Rb2SrMgSb2 (P-4m2)

Rb2SrMgSb2 was modelled from Rb2CaMgSb2 (P-4m2) by replacing Ca by Sr.

The geometry is from r2SCAN (VASP, 520 eV cutoff) under symmetry constraints. Single-point runs followed with the hybrid HSE06 (VASP).

Computing times, on virtual CPUs of a shared Intel Xeon server
Method | k-points | One run
r2SCAN (VASP) | 5×5×3 | 1.9 min on 1 CPU
revTPSS (VASP) | 5×5×3 | 2.7 min on 1 CPU
r2SCANh (VASP) | 3×3×2 | 4.6 min on 1 CPU
HSE06 (VASP) | 3×3×2 | 4.1 min on 1 CPU
One run is the wall time to compute the 6-atom cell from scratch, at fixed geometry with those k-points, plus any analysis of its bands, orbitals and charges, which differs between methods.

Spin-orbit coupling is left out of the properties listed below, though the crystal holds Sb. For the thermal conductivity, force constants were fitted to randomly displaced supercells, with k-meshes of their own, for the phonons' Boltzmann equation with three-phonon, four-phonon and isotope scattering. The crystal is perfect, ordered and at its 0 K volume, and conduction and scattering by electrons are left out. With r2SCAN or PBEsol, half of about 90 measured crystals came within a fifth and nine in ten within a factor of 2, not counting the softest and most anharmonic, for which no value is given. Heat that tunnels between modes is added, by Wigner's formula. Where no program gave Born charges under r2SCAN, PBEsol's were used, which in eleven tests changed a value by up to 4%. Where vibrations are sensitive to thermal motion, as here, PBEsol has typically come out a sixth too low. A random alloy can conduct several times less than an ordered one, and tens of times less if its masses differ widely. A learned potential lacks long-range dipole forces, and is typically 10 to 25% from DFT.

data_Rb2SrMgSb2
_symmetry_space_group_name_H-M 'P-4m2'
_symmetry_Int_Tables_number 115
_cell_length_a 5.26
_cell_length_b 5.26
_cell_length_c 8.654
_cell_angle_alpha 90
_cell_angle_beta 90
_cell_angle_gamma 90
loop_
_atom_site_label
_atom_site_fract_x
_atom_site_fract_y
_atom_site_fract_z
Mg1 0.5 0.5 0
Sr1 0 0 0
Rb1 0 0.5 0.3596
Sb1 0.5 0 0.203

Property | Method and value
Band gap (eV) | r2SCAN gives 1.42, HSE06 gives 1.58
Formation energy (eV/atom) | r2SCAN gives −0.808
Volume per atom (Å³) | r2SCAN gives 39.91
Mean lattice thermal conductivity at 300 K (W/(m K)) | r2SCAN gives 0.75

In r2SCAN the gap is indirect; the valence edge is mainly Sb p; the conduction edge is mainly Sb s and Mg s. AK13 in the program VASP disagrees on the band gap, giving 2.55 eV. VdW-DF3-opt1 in the program Quantum ESPRESSO disagrees on the band gap, giving 0.92 eV.

At 0 K, r2SCAN finds no imaginary vibration at the zone centre.